Relaxed structures: CoNi

In CoNi, one Co atom in 16 was replaced by Ir or Pt. All runs used one cell of 32 atoms, in which the atoms and the lattice relaxed.

CoNi (I41/amd), spin-polarized, relaxed in r2SCAN:
{"group": "I4_1/amd", "origin": 2, "cell": {"a": 3.557, "c": 6.719}, "sites": [["Co", "4b", 0, 0.25, 0.375], ["Ni", "4a", 0, 0.25, 0.875]]}

CoNi (I41/amd), spin-polarized, relaxed in PBEsol:
{"group": "I4_1/amd", "origin": 2, "cell": {"a": 3.495, "c": 6.814}, "sites": [["Co", "4a", 0, 0.25, 0.875], ["Ni", "4b", 0, 0.25, 0.375]]}

CoNi (I41/amd), spin-polarized, relaxed in r2SCAN+rVV10:
{"group": "I4_1/amd", "origin": 2, "cell": {"a": 3.544, "c": 6.701}, "sites": [["Co", "4a", 0, 0.25, 0.875], ["Ni", "4b", 0, 0.25, 0.375]]}

Ir substituting for Co in CoNi (I41/amd), 1 in 16, spin-polarized, relaxed in r2SCAN:
{"group": "I-4m2", "cell": {"a": 7.148, "c": 13.503}, "sites": [["Co", "2b", 0, 0, 0.5], ["Co", "4f", 0, 0.5, 0.0004], ["Co", "8h", 0.25, 0.25, 0.25], ["Co", "8i", 0, 0.2495, 0.6251], ["Co", "8i", 0, 0.254, 0.1277], ["Ir", "2a", 0, 0, 0], ["Ni", "2c", 0, 0.5, 0.25], ["Ni", "2d", 0, 0.5, 0.75], ["Ni", "4e", 0, 0, 0.2501], ["Ni", "8g", 0.2479, 0.2479, 0.5], ["Ni", "8i", 0, 0.2489, 0.3749], ["Ni", "8i", 0, 0.255, 0.8731]]}

Ir substituting for Co in CoNi (I41/amd), 1 in 16, spin-polarized, relaxed in PBEsol:
{"group": "I-4m2", "cell": {"a": 7.02, "c": 13.699}, "sites": [["Co", "2b", 0, 0, 0.5], ["Co", "4f", 0, 0.5, 0.0003], ["Co", "8h", 0.2497, 0.2503, 0.25], ["Co", "8i", 0, 0.2491, 0.6254], ["Co", "8i", 0, 0.2536, 0.1271], ["Ir", "2a", 0, 0, 0], ["Ni", "2c", 0, 0.5, 0.25], ["Ni", "2d", 0, 0.5, 0.75], ["Ni", "4e", 0, 0, 0.2502], ["Ni", "8g", 0.2468, 0.2468, 0.5], ["Ni", "8i", 0, 0.2492, 0.3747], ["Ni", "8i", 0, 0.2543, 0.8731]]}

Ir substituting for Co in CoNi (I41/amd), 1 in 16, spin-polarized, relaxed in r2SCAN+rVV10:
{"group": "I-4m2", "cell": {"a": 7.121, "c": 13.468}, "sites": [["Co", "2b", 0, 0, 0.5], ["Co", "4f", 0, 0.5, 0.0004], ["Co", "8h", 0.25, 0.25, 0.25], ["Co", "8i", 0, 0.2494, 0.6251], ["Co", "8i", 0, 0.2541, 0.1276], ["Ir", "2a", 0, 0, 0], ["Ni", "2c", 0, 0.5, 0.25], ["Ni", "2d", 0, 0.5, 0.75], ["Ni", "4e", 0, 0, 0.2501], ["Ni", "8g", 0.2478, 0.2478, 0.5], ["Ni", "8i", 0, 0.2489, 0.3749], ["Ni", "8i", 0, 0.255, 0.8731]]}

Pt substituting for Co in CoNi (I41/amd), 1 in 16, spin-polarized, relaxed in r2SCAN:
{"group": "I-4m2", "cell": {"a": 7.148, "c": 13.536}, "sites": [["Co", "2b", 0, 0, 0.5], ["Co", "4f", 0, 0.5, 0.0001], ["Co", "8h", 0.2497, 0.2503, 0.25], ["Co", "8i", 0, 0.2491, 0.6252], ["Co", "8i", 0, 0.255, 0.1287], ["Ni", "2c", 0, 0.5, 0.25], ["Ni", "2d", 0, 0.5, 0.75], ["Ni", "4e", 0, 0, 0.2498], ["Ni", "8g", 0.2467, 0.2467, 0.5], ["Ni", "8i", 0, 0.249, 0.3748], ["Ni", "8i", 0, 0.2563, 0.8725], ["Pt", "2a", 0, 0, 0]]}

Pt substituting for Co in CoNi (I41/amd), 1 in 16, spin-polarized, relaxed in PBEsol:
{"group": "I-4m2", "cell": {"a": 7.017, "c": 13.745}, "sites": [["Co", "2b", 0, 0, 0.5], ["Co", "4f", 0, 0.5, 0.0003], ["Co", "8h", 0.2496, 0.2504, 0.25], ["Co", "8i", 0, 0.2491, 0.6255], ["Co", "8i", 0, 0.2552, 0.1282], ["Ni", "2c", 0, 0.5, 0.25], ["Ni", "2d", 0, 0.5, 0.75], ["Ni", "4e", 0, 0, 0.2499], ["Ni", "8g", 0.2453, 0.2453, 0.5], ["Ni", "8i", 0, 0.2491, 0.3745], ["Ni", "8i", 0, 0.2556, 0.8723], ["Pt", "2a", 0, 0, 0]]}

Pt substituting for Co in CoNi (I41/amd), 1 in 16, spin-polarized, relaxed in r2SCAN+rVV10:
{"group": "I-4m2", "cell": {"a": 7.121, "c": 13.502}, "sites": [["Co", "2b", 0, 0, 0.5], ["Co", "4f", 0, 0.5, 0.0001], ["Co", "8h", 0.2497, 0.2503, 0.25], ["Co", "8i", 0, 0.249, 0.6252], ["Co", "8i", 0, 0.2551, 0.1287], ["Ni", "2c", 0, 0.5, 0.25], ["Ni", "2d", 0, 0.5, 0.75], ["Ni", "4e", 0, 0, 0.2497], ["Ni", "8g", 0.2467, 0.2467, 0.5], ["Ni", "8i", 0, 0.249, 0.3748], ["Ni", "8i", 0, 0.2563, 0.8725], ["Pt", "2a", 0, 0, 0]]}
